Relaxed structures from a DFT study of interstitial As in GeO2 (P42/mnm)

They can include metastable forms and reference structures, such as a clean host or a free molecule. Learned potentials proposed many of the starting structures, and made any amorphous part.

A periodic cell (AsGe32O64, net moment 1 μB), relaxed in DD-RSH-CAM:
97
Lattice="0 8.8233 -5.7402 8.8233 0 -5.7402 -8.8233 0 -5.7402" pbc="T T T"
O 0.713 7.72 -15.679
Ge -0.014 4.47 -14.371
O -1.427 7.518 -14.363
O 3.071 7.491 -14.353
Ge 0.033 8.816 -14.332
O 0.819 3.804 -12.952
O -0.928 5.379 -12.947
Ge 2.223 6.634 -12.927
Ge -2.237 6.678 -12.916
O 0.822 7.94 -12.896
O 5.262 7.941 -12.892
O -3.575 7.982 -12.932
O -1.43 3.133 -11.494
Ge -0.069 4.647 -11.514
O -3.097 5.805 -11.499
O 1.355 5.854 -11.49
O -5.733 7.414 -11.492
O 7.36 7.391 -11.479
O -1.401 7.529 -11.49
O 3.069 7.488 -11.478
Ge -4.389 8.795 -11.501
Ge -0.019 8.815 -11.478
As 0.816 1.979 -11.214
O -0.76 0.853 -10.069
Ge -2.228 2.231 -10.055
O -3.569 3.566 -10.055
O 0.729 3.816 -10.105
O -5.26 5.259 -10.058
O -0.949 5.393 -10.053
Ge -2.251 6.664 -10.063
O -3.567 7.958 -10.052
O 5.305 3.57 -10.008
O 3.588 5.273 -10.04
Ge -6.603 6.59 -10.041
Ge 2.223 6.627 -10.045
Ge 6.568 6.596 -10.013
O 0.83 7.967 -10.047
O 5.243 7.963 -10.046
Ge 2.603 2.204 -9.921
O -5.741 3.094 -8.658
O -3.037 1.348 -8.63
O -1.347 3.064 -8.638
Ge -4.396 4.438 -8.621
Ge 4.456 4.444 -8.596
Ge -0.039 4.474 -8.633
O 1.412 5.71 -8.644
O -7.417 5.756 -8.613
O -3.102 5.775 -8.626
O 5.741 5.784 -8.601
O -1.449 7.503 -8.615
O 3.051 7.488 -8.609
Ge -4.361 8.784 -8.568
Ge -0.014 8.81 -8.617
O 1.422 1.273 -8.489
O 3.117 3.092 -8.513
O 0.682 7.651 -7.333
O -5.21 0.877 -7.185
O -0.848 0.863 -7.177
O 3.603 0.854 -7.157
Ge -2.194 2.211 -7.188
Ge 6.636 2.191 -7.17
Ge -6.477 2.291 -7.247
O -3.501 3.593 -7.218
O 0.829 3.564 -7.195
O 5.274 3.566 -7.168
O -5.245 5.281 -7.183
O -0.879 5.269 -7.191
O 3.567 5.258 -7.177
Ge -2.257 6.575 -7.216
Ge 2.217 6.567 -7.201
Ge 2.163 2.183 -7.126
O -7.352 0.41 -5.819
O -5.532 3.082 -5.757
Ge 0.003 4.393 -5.754
Ge -0.031 8.375 -5.794
Ge 4.407 0.008 -5.73
O 1.337 1.338 -5.712
O 5.794 1.332 -5.731
O -3.043 1.354 -5.744
O -1.352 3.064 -5.744
O 3.035 3.052 -5.735
Ge -4.353 4.443 -5.748
Ge 4.42 4.415 -5.748
O -3.066 5.747 -5.738
O 1.351 5.744 -5.749
O -5.134 0.816 -4.276
O -0.851 0.862 -4.303
O 3.568 0.868 -4.304
Ge -2.191 2.207 -4.296
Ge 2.174 2.203 -4.313
O 0.837 3.568 -4.312
O -0.876 5.271 -4.311
Ge 4.408 0.012 -2.887
O -3.033 1.334 -2.853
O 1.376 1.358 -2.879
O -1.339 3.051 -2.855
O -0.83 0.774 -1.413

A periodic cell (AsGe32O64, net moment 1 μB), relaxed in DD-RSH-CAM:
97
Lattice="0 8.8233 -5.7402 8.8233 0 -5.7402 -8.8233 0 -5.7402" pbc="T T T"
O 0.624 7.747 -15.786
O 3.036 7.503 -14.374
O -1.426 7.45 -14.33
Ge -0.1 8.737 -14.302
O 0.825 3.572 -12.925
O -0.89 5.27 -12.943
Ge -2.225 6.596 -12.896
Ge 2.21 6.607 -12.921
O -3.564 7.923 -12.936
O 0.805 7.894 -12.892
O 5.26 7.923 -12.896
O -1.338 3.045 -11.476
Ge -4.418 4.402 -11.463
Ge -0.076 4.457 -11.52
O -3.056 5.733 -11.482
O 1.337 5.746 -11.492
O 5.748 5.758 -11.46
O -1.364 7.442 -11.481
O 3.056 7.438 -11.464
O -5.788 7.503 -11.458
O 7.398 7.45 -11.502
Ge -4.293 8.763 -11.505
Ge -0.026 8.797 -11.476
O -0.839 0.828 -10.046
As 2.081 0.966 -10.046
Ge -2.205 2.186 -10.045
Ge 2.444 3.184 -10.046
O -3.562 3.542 -10.046
O 5.241 3.524 -10.046
O 0.774 3.704 -10.046
O 3.414 5.045 -10.046
O -5.265 5.261 -10.045
O -0.903 5.278 -10.046
Ge -6.65 6.587 -10.045
Ge -2.204 6.583 -10.046
Ge 2.139 6.634 -10.046
Ge 6.616 6.616 -10.046
O -3.505 7.876 -10.045
O 0.822 7.945 -10.046
O 5.252 7.953 -10.046
O -3.053 1.336 -8.615
O -5.777 3.047 -8.63
O -1.338 3.045 -8.616
Ge -4.418 4.402 -8.628
Ge -0.076 4.457 -8.572
O -7.454 5.73 -8.599
O -3.055 5.733 -8.609
O 1.337 5.745 -8.6
O 5.748 5.759 -8.632
O -1.364 7.441 -8.61
O 3.057 7.438 -8.628
Ge -4.292 8.763 -8.585
Ge -0.026 8.797 -8.615
Ge 4.512 4.432 -8.535
O 1.194 1.299 -8.352
O 3.111 3.19 -8.399
O -5.252 0.835 -7.164
O 3.572 0.836 -7.186
Ge -6.655 2.182 -7.242
Ge -2.185 2.188 -7.183
Ge 6.638 2.188 -7.169
O -3.511 3.558 -7.214
O 0.824 3.571 -7.167
O -5.208 5.318 -7.209
Ge -2.225 6.596 -7.195
Ge 2.21 6.607 -7.171
O 0.805 7.895 -7.2
O -0.922 0.79 -7.145
Ge 2.169 2.182 -7.109
O 5.313 3.558 -7.137
O -0.89 5.27 -7.149
O 3.615 5.318 -7.142
O -7.632 1.301 -6
O -5.712 3.188 -5.952
O -3.01 1.329 -5.769
Ge -4.311 4.432 -5.816
O 1.37 5.73 -5.752
Ge -0.1 8.738 -5.789
Ge 4.399 0.001 -5.731
O 1.337 1.323 -5.702
O 5.771 1.336 -5.736
O 3.047 3.047 -5.722
O -1.355 3.056 -5.737
Ge -0.001 4.399 -5.729
O -0.866 0.829 -4.306
O 3.549 0.846 -4.306
O -4.875 0.892 -4.305
Ge -2.196 2.186 -4.305
Ge 2.192 2.195 -4.306
O 0.844 3.55 -4.306
O -0.865 5.26 -4.306
Ge 4.398 0.001 -2.88
O 1.337 1.324 -2.91
O -1.355 3.057 -2.874
Ge -0.001 4.399 -2.882
O -3.01 1.329 -2.842
O -0.923 0.789 -1.466

A periodic cell (AsGe32O64, charge +5), relaxed in HSE06:
97
Lattice="0 8.8233 -5.7402 8.8233 0 -5.7402 -8.8233 0 -5.7402" pbc="T T T"
O 0.844 7.941 -15.816
O -1.367 7.48 -14.363
Ge -0.011 8.78 -14.385
Ge 2.186 6.585 -12.955
O 5.282 7.944 -12.977
O 0.745 3.504 -12.911
O -0.87 5.271 -12.919
Ge -2.234 6.633 -12.93
O -3.552 7.942 -12.92
O 0.812 7.907 -12.9
As -0.161 4.381 -11.575
O 3.094 7.524 -11.575
O -1.376 3.091 -11.52
O 1.303 5.556 -11.488
O -3.075 5.723 -11.525
O -5.794 7.47 -11.532
O -1.398 7.467 -11.5
Ge -4.419 8.781 -11.509
O 2.936 3.196 -11.404
O -0.836 0.88 -10.078
Ge 2.243 1.976 -10.083
Ge -2.216 2.2 -10.063
O -3.6 3.514 -10.079
O 0.762 3.525 -10.121
O 5.265 3.51 -10.075
O -0.891 5.218 -10.133
O -5.29 5.261 -10.075
O 3.739 5.348 -10.08
Ge -6.631 6.601 -10.082
Ge -2.284 6.608 -10.083
Ge 6.645 6.633 -10.078
O -3.601 7.922 -10.075
O 0.683 7.911 -10.078
O 5.262 7.984 -10.079
Ge 2.384 8.098 -10.083
Ge 2.11 4.766 -10.047
O 2.913 3.219 -8.775
O 1.319 5.596 -8.661
O -1.388 7.45 -8.663
Ge -4.272 0.025 -8.566
O 1.367 1.303 -8.628
O -3.055 1.353 -8.644
O -5.826 3.072 -8.628
O -1.407 3.06 -8.636
O 7.436 3.087 -8.64
Ge -4.437 4.414 -8.649
Ge -0.176 4.385 -8.561
Ge 4.561 4.407 -8.608
O -7.487 5.716 -8.624
O -3.055 5.712 -8.639
O 5.813 5.753 -8.633
O -5.795 7.47 -8.63
O 3.095 7.539 -8.584
Ge -4.42 8.783 -8.641
Ge 6.597 2.188 -7.25
O 0.808 7.913 -7.251
O -5.223 0.909 -7.184
O -0.861 0.877 -7.24
O 3.598 0.916 -7.228
Ge -6.629 2.176 -7.207
Ge -2.225 2.192 -7.175
Ge 2.162 2.195 -7.193
O -3.598 3.498 -7.227
O 0.772 3.485 -7.195
O 5.232 3.496 -7.187
O -5.264 5.269 -7.168
O -0.883 5.292 -7.178
O 3.564 5.263 -7.25
Ge -2.213 6.614 -7.216
Ge 2.178 6.577 -7.212
Ge 4.563 0.032 -5.853
Ge -0.137 0.018 -5.808
O -7.456 1.295 -5.792
O -3.059 1.306 -5.77
O 5.788 1.371 -5.767
O -1.391 3.08 -5.771
O 3.011 3.06 -5.773
Ge -4.269 4.405 -5.807
Ge -0.031 4.414 -5.764
Ge 4.378 4.41 -5.764
O 1.345 5.719 -5.784
O -3.029 5.763 -5.77
O -1.378 7.497 -5.78
Ge -0.015 8.777 -5.767
O 1.376 1.247 -5.728
O -5.22 0.835 -4.336
O 3.471 0.757 -4.338
O -0.881 0.881 -4.334
Ge -2.222 2.188 -4.342
Ge 2.111 2.313 -4.333
O 0.784 3.54 -4.331
O -0.855 5.29 -4.333
Ge -0.138 0.013 -2.864
O -3.058 1.309 -2.91
O 1.369 1.265 -2.93
Ge -0.033 4.416 -2.921
O -0.864 0.884 -1.435

A periodic cell (AsGe32O64, charge +4, atomic moments summing to 0.9 μB), relaxed in HSE06:
97
Lattice="0 8.8233 -5.7402 8.8233 0 -5.7402 -8.8233 0 -5.7402" pbc="T T T"
O 0.843 7.986 -15.781
Ge -0.054 8.803 -14.371
O 1.295 5.793 -14.313
O -1.357 7.43 -14.334
Ge -2.232 6.443 -12.979
O 0.889 8.008 -12.95
O 0.827 3.607 -12.911
O -0.896 5.223 -12.924
Ge 2.222 6.623 -12.91
O -3.406 8.042 -12.855
O 5.277 8.011 -12.915
O 1.302 1.345 -11.481
O -1.362 3.053 -11.481
Ge -0.026 4.423 -11.481
Ge 4.339 4.453 -11.481
O -3.11 5.76 -11.481
O 1.288 5.823 -11.481
O 5.698 5.798 -11.481
O -5.862 7.437 -11.481
O -1.296 7.357 -11.481
O 3.046 7.505 -11.481
Ge -2.333 8.815 -11.481
Ge 8.767 8.816 -11.481
Ge -2.246 2.214 -10.056
O 0.827 3.607 -10.05
O -5.331 5.273 -10.057
Ge 2.222 6.623 -10.051
Ge 6.589 6.629 -10.063
O -3.406 8.043 -10.106
O -0.927 0.836 -10.032
Ge 2.07 2.275 -10.035
O -3.574 3.588 -10.028
O 5.224 3.635 -10.045
O -0.896 5.223 -10.038
O 3.484 5.262 -10.048
Ge -2.232 6.443 -9.983
Ge -6.705 6.578 -9.999
O 0.889 8.008 -10.011
O 5.277 8.011 -10.046
O 5.721 1.407 -8.662
Ge 4.422 0.019 -8.575
O -3.103 1.407 -8.56
O 1.222 1.407 -8.573
O -5.791 3.062 -8.582
O -1.322 3.057 -8.63
O 3.032 3.062 -8.639
Ge -4.487 4.432 -8.623
Ge -0.006 4.43 -8.59
Ge 4.336 4.432 -8.599
O -3.152 5.782 -8.577
O 1.295 5.793 -8.648
O 5.672 5.781 -8.644
O -1.357 7.43 -8.627
O -5.72 7.455 -8.641
O 3.103 7.455 -8.58
Ge -0.054 8.802 -8.591
O -5.447 0.834 -7.246
O 3.515 0.867 -7.19
Ge 6.577 2.214 -7.166
Ge -6.753 2.275 -7.186
Ge 2.208 2.258 -7.198
Ge -2.241 2.431 -7.217
O -3.6 3.635 -7.176
O 0.864 3.605 -7.171
O 5.249 3.587 -7.193
O -5.34 5.262 -7.174
O -0.905 5.265 -7.183
O 3.493 5.273 -7.164
Ge -2.234 6.629 -7.158
Ge 2.118 6.578 -7.222
O 0.844 7.986 -7.18
O -1.024 0.748 -7.02
Ge 0.302 0.034 -5.741
Ge 4.386 0.036 -5.741
As -4.962 0.068 -5.74
O 1.352 1.448 -5.741
O 5.706 1.383 -5.741
O -3.146 1.57 -5.74
O -5.786 3.022 -5.741
O -1.338 3.113 -5.741
O 3.063 3.063 -5.741
Ge 4.37 4.396 -5.741
Ge -0.007 4.459 -5.741
O 1.295 5.797 -5.74
O -1.359 7.464 -5.741
O -1.025 0.747 -4.462
O 3.515 0.867 -4.292
Ge 2.208 2.257 -4.283
Ge -2.24 2.431 -4.264
O 0.864 3.605 -4.31
O -0.905 5.265 -4.299
O -5.447 0.834 -4.235
Ge 4.422 0.019 -2.906
O 1.222 1.407 -2.908
O -1.322 3.057 -2.851
Ge -0.006 4.43 -2.891
O -0.927 0.836 -1.45

A periodic cell (AsGe32O64, charge +3), relaxed in HSE06:
97
Lattice="0 8.8233 -5.7402 8.8233 0 -5.7402 -8.8233 0 -5.7402" pbc="T T T"
O 0.926 7.81 -15.57
O -1.348 7.446 -14.348
Ge 0 8.821 -14.27
O 0.875 3.512 -12.908
O -0.853 5.218 -12.896
Ge -2.191 6.61 -12.896
Ge 2.233 6.603 -12.904
O -3.555 7.944 -12.909
O 0.879 7.949 -12.896
O 5.316 7.965 -12.908
Ge -0.235 1.216 -11.48
O -1.197 2.853 -11.481
Ge 0.086 4.465 -11.48
O -3.063 5.742 -11.48
O 1.387 5.755 -11.48
O -5.793 7.461 -11.481
O -1.326 7.45 -11.48
O 3.091 7.452 -11.48
Ge -4.393 8.814 -11.48
Ge 0.012 8.804 -11.48
Ge 4.415 8.8 -11.48
O 0.874 3.512 -10.052
O -3.537 3.575 -10.055
O -5.27 5.214 -10.068
O -0.853 5.218 -10.064
Ge -2.191 6.61 -10.064
Ge 2.234 6.603 -10.056
O -3.555 7.944 -10.052
O 0.878 7.949 -10.064
O 5.315 7.964 -10.052
Ge -2.338 2.223 -9.957
Ge 2.328 2.257 -10.003
O 5.286 3.552 -10.041
O 3.574 5.257 -10.043
Ge 6.544 6.537 -9.992
Ge -6.482 6.55 -9.962
O -0.945 0.917 -9.871
O -5.721 3.063 -8.654
O -3.084 5.734 -8.656
Ge 0 8.82 -8.69
O 1.363 1.35 -8.62
O -3.121 1.353 -8.563
O -1.376 3.074 -8.59
O 3.103 3.064 -8.567
O 7.448 3.074 -8.63
Ge -4.401 4.4 -8.589
Ge 0.012 4.387 -8.614
Ge 4.423 4.4 -8.632
O -7.412 5.687 -8.58
O 1.412 5.686 -8.641
O 5.74 5.734 -8.564
O -5.689 7.434 -8.574
O -1.349 7.446 -8.613
O 3.134 7.434 -8.646
Ge -4.399 8.801 -8.611
Ge 4.424 8.801 -8.61
O 0.924 7.807 -7.392
Ge 6.485 2.222 -7.263
Ge 2.341 6.549 -7.258
O -5.276 0.828 -7.175
O 3.571 0.836 -7.175
Ge -2.214 2.195 -7.161
Ge 2.209 2.179 -7.16
Ge -6.495 2.257 -7.217
O -3.538 3.551 -7.18
O 5.286 3.575 -7.165
O 3.554 5.214 -7.153
O -5.25 5.256 -7.178
O -0.869 5.251 -7.19
Ge -2.279 6.537 -7.228
O -0.863 0.847 -7.148
O 0.884 3.585 -7.146
O -3.072 1.343 -5.74
O 1.347 1.339 -5.74
O 5.782 1.351 -5.74
O -7.325 1.453 -5.74
O -1.36 3.039 -5.74
O 3.09 3.035 -5.74
O -5.687 3.085 -5.74
Ge -4.391 4.408 -5.74
Ge -0.078 4.352 -5.74
Ge 4.425 4.388 -5.74
O -3.086 5.732 -5.74
O 1.156 6.035 -5.739
O -1.371 7.291 -5.74
As 0.28 7.81 -5.74
O -5.277 0.827 -4.305
O -0.862 0.847 -4.332
O 3.571 0.836 -4.306
Ge -2.214 2.195 -4.32
Ge 2.209 2.178 -4.321
O 0.884 3.585 -4.334
O -0.87 5.25 -4.29
O 1.362 1.349 -2.861
O -3.12 1.353 -2.917
Ge 0.012 4.387 -2.867
O -0.946 0.916 -1.609

A periodic cell (AsGe32O64, charge +2, atomic moments summing to 0.8 μB), relaxed in HSE06:
97
Lattice="0 8.8233 -5.7402 8.8233 0 -5.7402 -8.8233 0 -5.7402" pbc="T T T"
O 0.775 7.892 -15.786
O 3.031 7.511 -14.366
O -1.398 7.437 -14.346
Ge -0.106 8.729 -14.298
O -0.89 5.27 -12.954
O -3.56 7.92 -12.951
O 0.833 3.548 -12.91
Ge -2.221 6.599 -12.893
Ge 2.206 6.6 -12.918
O 0.802 7.882 -12.888
O 5.263 7.919 -12.88
O -1.34 3.036 -11.475
Ge -4.41 4.403 -11.461
Ge -0.102 4.455 -11.521
O -3.063 5.737 -11.482
O 1.343 5.718 -11.479
O 5.751 5.762 -11.462
O 3.06 7.43 -11.459
O 7.426 7.437 -11.486
O -5.794 7.512 -11.465
O -1.367 7.459 -11.483
Ge -4.322 8.748 -11.518
Ge -0.025 8.802 -11.477
Ge 4.398 8.818 -11.466
O -0.829 0.833 -10.046
As 2.024 1.147 -10.046
Ge -2.212 2.182 -10.045
Ge 2.458 3.353 -10.047
O -3.553 3.538 -10.046
O 5.234 3.527 -10.046
O 0.727 3.657 -10.046
O 3.409 5.045 -10.046
O -5.259 5.27 -10.046
O -0.909 5.288 -10.046
Ge -6.616 6.571 -10.045
Ge -2.213 6.599 -10.046
Ge 6.614 6.604 -10.047
Ge 2.126 6.654 -10.045
O -3.527 7.898 -10.046
O 0.816 7.947 -10.045
O 5.257 7.943 -10.045
O -3.058 1.321 -8.616
O -1.339 3.035 -8.616
O -5.764 3.056 -8.637
Ge -4.41 4.403 -8.632
Ge -0.102 4.455 -8.57
O -7.464 5.732 -8.608
O -3.063 5.737 -8.61
O 1.343 5.717 -8.612
O 5.751 5.763 -8.629
O 3.06 7.43 -8.632
O -1.368 7.458 -8.608
Ge -4.322 8.748 -8.572
Ge -0.026 8.802 -8.615
Ge 4.398 8.818 -8.624
Ge 4.541 4.426 -8.521
O 1.241 1.246 -8.382
O 3.139 3.164 -8.398
Ge -6.63 2.192 -7.252
O -5.26 0.836 -7.171
O -0.915 0.802 -7.152
O 3.563 0.836 -7.18
Ge -2.195 2.178 -7.182
Ge 6.627 2.179 -7.17
O 0.833 3.548 -7.182
O -3.495 3.552 -7.228
O -5.212 5.314 -7.203
Ge -2.222 6.598 -7.197
Ge 2.205 6.601 -7.175
O 0.801 7.881 -7.204
Ge 2.194 2.192 -7.099
O 5.328 3.553 -7.125
O -0.89 5.269 -7.138
O 3.611 5.315 -7.148
O -7.582 1.246 -5.97
O -5.682 3.162 -5.954
O -3.054 1.328 -5.753
Ge -4.281 4.424 -5.832
Ge -0.106 8.729 -5.793
O 1.335 1.319 -5.712
O 5.766 1.321 -5.735
O -1.362 3.052 -5.738
O 3.059 3.057 -5.715
Ge 0.001 4.385 -5.728
O 1.36 5.732 -5.743
O -5.026 0.839 -4.305
O -0.872 0.835 -4.306
O 3.541 0.84 -4.305
Ge -2.201 2.178 -4.305
Ge 2.195 2.189 -4.306
O 0.851 3.535 -4.306
O -0.862 5.26 -4.306
O -3.054 1.327 -2.857
O 1.335 1.32 -2.9
O -1.362 3.052 -2.873
Ge 0.001 4.386 -2.882
O -0.915 0.803 -1.458

A periodic cell (AsGe32O64, charge +1), relaxed in HSE06:
97
Lattice="0 8.8233 -5.7402 8.8233 0 -5.7402 -8.8233 0 -5.7402" pbc="T T T"
O 0.623 7.743 -15.785
O 3.035 7.516 -14.375
O -1.426 7.458 -14.329
Ge -0.097 8.743 -14.304
O 0.83 3.564 -12.922
O -0.887 5.276 -12.949
Ge -2.227 6.595 -12.894
Ge 2.212 6.611 -12.922
O -3.569 7.918 -12.942
O 0.811 7.89 -12.894
O 5.254 7.918 -12.889
O -1.339 3.045 -11.473
Ge -4.419 4.402 -11.465
Ge -0.076 4.453 -11.521
O -3.057 5.724 -11.482
O 1.345 5.733 -11.49
O 5.75 5.76 -11.458
O 3.062 7.439 -11.46
O -5.79 7.516 -11.456
O -1.363 7.451 -11.482
O 7.399 7.458 -11.503
Ge -4.298 8.766 -11.503
Ge -0.023 8.798 -11.476
O -0.85 0.828 -10.045
As 2.085 0.924 -10.046
Ge -2.211 2.183 -10.045
Ge 2.441 3.136 -10.047
O -3.56 3.534 -10.046
O 5.232 3.519 -10.046
O 0.759 3.673 -10.046
O 3.411 5.047 -10.046
O -5.266 5.271 -10.046
O -0.895 5.282 -10.046
Ge -6.645 6.59 -10.045
Ge -2.203 6.583 -10.047
Ge 2.148 6.624 -10.045
Ge 6.619 6.62 -10.047
O -3.515 7.872 -10.046
O 0.824 7.935 -10.046
O 5.251 7.951 -10.046
O -3.061 1.33 -8.613
O -1.338 3.045 -8.619
O -5.773 3.053 -8.627
Ge -4.419 4.401 -8.628
Ge -0.075 4.453 -8.571
O -7.451 5.724 -8.6
O -3.057 5.725 -8.61
O 1.344 5.732 -8.602
O 5.751 5.761 -8.634
O 3.062 7.439 -8.632
O -1.363 7.45 -8.609
Ge -4.297 8.766 -8.588
Ge -0.023 8.798 -8.615
Ge 4.512 4.436 -8.541
O 1.181 1.314 -8.376
O 3.118 3.187 -8.387
O -5.262 0.839 -7.159
O 3.562 0.84 -7.192
Ge -6.654 2.179 -7.237
Ge -2.185 2.192 -7.184
Ge 6.639 2.193 -7.169
O -3.505 3.558 -7.215
O 0.83 3.563 -7.17
O -5.208 5.329 -7.205
Ge -2.227 6.595 -7.196
Ge 2.212 6.611 -7.171
O 0.81 7.891 -7.197
O -0.925 0.793 -7.146
Ge 2.171 2.18 -7.112
O 5.318 3.558 -7.137
O -0.887 5.274 -7.143
O 3.616 5.33 -7.147
O -7.646 1.315 -5.974
O -5.704 3.184 -5.964
O -3.011 1.327 -5.77
Ge -4.312 4.434 -5.811
O 1.372 5.724 -5.751
Ge -0.098 8.744 -5.786
Ge 4.395 0.001 -5.732
O 1.334 1.317 -5.703
O 5.763 1.331 -5.739
O -1.355 3.066 -5.735
O 3.051 3.054 -5.724
Ge 0.001 4.399 -5.728
O -0.868 0.834 -4.306
O 3.545 0.849 -4.305
O -4.862 0.935 -4.305
Ge -2.199 2.186 -4.305
Ge 2.193 2.195 -4.306
O 0.85 3.544 -4.306
O -0.862 5.272 -4.306
Ge 4.395 0.001 -2.878
O 1.334 1.317 -2.908
O -1.354 3.066 -2.876
Ge 0.001 4.4 -2.883
O -3.011 1.326 -2.841
O -0.926 0.793 -1.465

A periodic cell (AsGe32O64, atomic moments summing to 0.9 μB), relaxed in HSE06:
97
Lattice="0 8.8233 -5.7402 8.8233 0 -5.7402 -8.8233 0 -5.7402" pbc="T T T"
O 0.624 7.74 -15.786
O 3.036 7.521 -14.376
O -1.424 7.46 -14.328
Ge -0.099 8.742 -14.304
O 0.833 3.56 -12.923
O -0.891 5.276 -12.948
Ge -2.228 6.595 -12.895
Ge 2.212 6.611 -12.922
O -3.567 7.916 -12.939
O 0.811 7.889 -12.894
O 5.256 7.916 -12.892
O -1.334 3.047 -11.473
Ge -4.419 4.401 -11.464
Ge -0.073 4.453 -11.52
O -3.059 5.724 -11.479
O 1.341 5.73 -11.493
O 5.749 5.76 -11.458
O 3.064 7.441 -11.462
O -5.789 7.522 -11.455
O -1.362 7.451 -11.48
O 7.4 7.459 -11.504
Ge -4.3 8.769 -11.503
Ge -0.023 8.797 -11.475
O -0.854 0.829 -10.045
As 2.088 0.93 -10.046
Ge -2.21 2.183 -10.045
Ge 2.444 3.139 -10.045
O -3.557 3.533 -10.046
O 5.238 3.517 -10.046
O 0.76 3.671 -10.046
O 3.41 5.052 -10.046
O -5.269 5.275 -10.046
O -0.896 5.282 -10.046
Ge -6.647 6.59 -10.046
Ge -2.203 6.583 -10.046
Ge 2.15 6.62 -10.046
Ge 6.619 6.622 -10.046
O -3.515 7.874 -10.045
O 0.827 7.933 -10.046
O 5.254 7.951 -10.046
O -3.063 1.329 -8.612
O -1.334 3.047 -8.618
O -5.77 3.056 -8.628
Ge -4.42 4.401 -8.629
Ge -0.073 4.453 -8.571
O -7.453 5.721 -8.599
O -3.059 5.723 -8.613
O 1.34 5.73 -8.598
O 5.749 5.76 -8.634
O 3.064 7.442 -8.629
O -1.362 7.45 -8.611
Ge -4.299 8.768 -8.588
Ge -0.023 8.797 -8.617
Ge 4.511 4.435 -8.541
O 1.174 1.311 -8.377
O 3.122 3.185 -8.387
O -5.265 0.842 -7.158
O 3.559 0.843 -7.193
Ge -6.655 2.179 -7.238
Ge -2.184 2.193 -7.185
Ge 6.64 2.193 -7.167
O -3.502 3.557 -7.216
O 0.833 3.559 -7.169
O -5.209 5.331 -7.207
Ge -2.228 6.594 -7.197
Ge 2.212 6.611 -7.17
O 0.811 7.889 -7.197
O -0.927 0.795 -7.145
Ge 2.17 2.179 -7.114
O 5.322 3.557 -7.136
O -0.891 5.275 -7.143
O 3.615 5.332 -7.145
O -7.652 1.313 -5.975
O -5.701 3.182 -5.964
O -3.011 1.324 -5.773
Ge -4.312 4.433 -5.811
O 1.37 5.721 -5.752
Ge -0.099 8.743 -5.786
Ge 4.395 0.001 -5.733
O 1.332 1.314 -5.705
O 5.76 1.329 -5.739
O -1.352 3.066 -5.736
O 3.054 3.056 -5.723
Ge 0.001 4.399 -5.729
O -0.87 0.836 -4.306
O -4.854 0.945 -4.304
O 3.542 0.853 -4.305
Ge -2.2 2.186 -4.306
Ge 2.194 2.196 -4.306
O 0.851 3.541 -4.305
O -0.865 5.271 -4.305
Ge 4.395 0 -2.878
O 1.331 1.314 -2.907
O -1.351 3.066 -2.875
Ge 0.001 4.4 -2.882
O -3.011 1.324 -2.838
O -0.928 0.794 -1.466

A periodic cell (AsGe32O64, charge -1), relaxed in HSE06:
97
Lattice="0 8.8233 -5.7402 8.8233 0 -5.7402 -8.8233 0 -5.7402" pbc="T T T"
O 0.664 7.659 -15.641
O 3.057 7.511 -14.361
Ge -0.015 4.47 -14.344
O -1.438 7.514 -14.334
Ge 0.007 8.82 -14.342
Ge 4.435 8.821 -14.33
O 0.836 3.829 -12.912
O -0.933 5.377 -12.933
Ge 2.222 6.631 -12.924
Ge -2.249 6.663 -12.902
O 0.83 7.944 -12.905
O -3.57 7.971 -12.917
O 5.25 7.951 -12.907
As 0.833 1.935 -11.464
O -1.449 3.175 -11.482
Ge -0.058 4.609 -11.484
O -3.104 5.787 -11.482
O 1.351 5.858 -11.482
O -5.698 7.388 -11.482
O 7.342 7.39 -11.481
O -1.395 7.527 -11.481
O 3.073 7.505 -11.481
Ge -4.405 8.814 -11.483
Ge -0.015 8.812 -11.48
O -0.884 0.751 -10.058
Ge -2.184 2.195 -10.056
O 0.834 3.83 -10.061
O -5.265 5.259 -10.052
Ge -2.25 6.662 -10.06
O 0.83 7.944 -10.056
O 5.248 7.953 -10.051
Ge 2.46 2.273 -9.994
O -3.554 3.547 -10.05
O 5.354 3.601 -9.995
O 3.595 5.308 -10.034
O -0.933 5.379 -10.032
Ge -6.611 6.596 -10.036
Ge 2.223 6.631 -10.039
Ge 6.572 6.595 -9.996
O -3.571 7.969 -10.048
O -5.727 3.096 -8.673
O -3.045 1.348 -8.624
O 1.374 1.306 -8.553
O -1.308 3.046 -8.64
Ge -4.39 4.43 -8.625
Ge 4.435 4.433 -8.595
Ge -0.015 4.468 -8.624
O -7.407 5.727 -8.603
O 1.421 5.719 -8.622
O -3.101 5.777 -8.634
O 5.723 5.778 -8.587
O -1.444 7.518 -8.628
O 3.052 7.514 -8.599
Ge 0.006 8.818 -8.618
O 3.099 3.096 -8.546
O 0.649 7.641 -7.327
O -5.174 0.87 -7.193
O -0.86 0.864 -7.172
O 3.575 0.876 -7.171
Ge -2.191 2.213 -7.188
Ge 2.165 2.187 -7.16
Ge 6.64 2.196 -7.166
Ge -6.387 2.279 -7.227
O 5.269 3.547 -7.172
O -3.469 3.602 -7.226
O 0.842 3.562 -7.185
O -5.23 5.306 -7.187
O -0.883 5.27 -7.185
O 3.559 5.26 -7.169
Ge -2.25 6.592 -7.226
Ge 2.209 6.595 -7.187
O -7.305 0.296 -5.765
Ge 4.406 0.015 -5.74
O 1.332 1.329 -5.739
O 5.776 1.335 -5.741
O -3.047 1.361 -5.74
O -5.467 3.128 -5.739
O -1.339 3.071 -5.741
O 3.036 3.056 -5.741
Ge 0.003 4.401 -5.743
Ge 4.416 4.397 -5.741
Ge -4.325 4.469 -5.741
O 1.346 5.739 -5.741
O -3.058 5.76 -5.741
Ge -0.062 8.408 -5.743
O -5.171 0.862 -4.287
O -0.859 0.865 -4.308
O 3.573 0.878 -4.311
Ge -2.189 2.213 -4.294
Ge 2.166 2.189 -4.319
O 0.841 3.563 -4.3
O -0.882 5.273 -4.301
Ge 4.429 0.003 -2.889
O -3.044 1.346 -2.858
O 1.374 1.31 -2.921
O -1.31 3.048 -2.844
O -0.878 0.756 -1.421
